Relaxed structures: CrS2

Films of CrS2 with (110) faces were cut to different thicknesses. Each has the bulk's composition, and bare surfaces. The in-plane lattice was held at the bulk's, and all atoms relaxed.

CrS2 (I-42d), spin-polarized, relaxed in LDA (GPAW):
{"group": "I-42d", "cell": {"a": 4.914, "c": 9.503}, "sites": [["Cr", "4a", 0, 0, 0], ["S", "8d", 0.2413, 0.25, 0.625]]}

The (110) surface of CrS2 (I-42d), 5.4 Å film, spin-polarized, relaxed in LDA (GPAW) (doubtful: the cells may differ in a second way, such as a distortion that only some of them made, so their differences needn't come from the stated change):
9
Lattice="5.887 -0.0162 0 -1.7694 5.6149 0 0 0 16.6277" pbc="T T F"
S 0.8 1.607 6.841
S 1.977 4.998 6.859
S -0.896 4.281 8.218
Cr 5.395 0.3 8.275
Cr 2.264 0.492 8.314
S 3.592 2.363 8.41
Cr 1.61 3.175 8.353
S 0.763 1.557 9.787
S 1.994 5.021 9.768

The (110) surface of CrS2 (I-42d), 7.2 Å film, spin-polarized, relaxed in LDA (GPAW) (doubtful: the cells may differ in a second way, such as a distortion that only some of them made, so their differences needn't come from the stated change):
12
Lattice="5.887 -0.0162 0 -1.7694 5.6149 0 0 0 18.431" pbc="T T F"
S 1.576 4.601 6.576
S 1.031 1.528 7.016
Cr 2.583 0.279 8.031
Cr 1.733 3.155 8.246
S 3.694 2.239 8.305
S -1.208 5.002 8.61
S 1.735 4.993 9.821
S 0.75 2.247 10.126
Cr 4.676 3.147 10.185
Cr 5.527 0.271 10.4
S 3.975 1.52 11.415
S -1.367 4.609 11.855
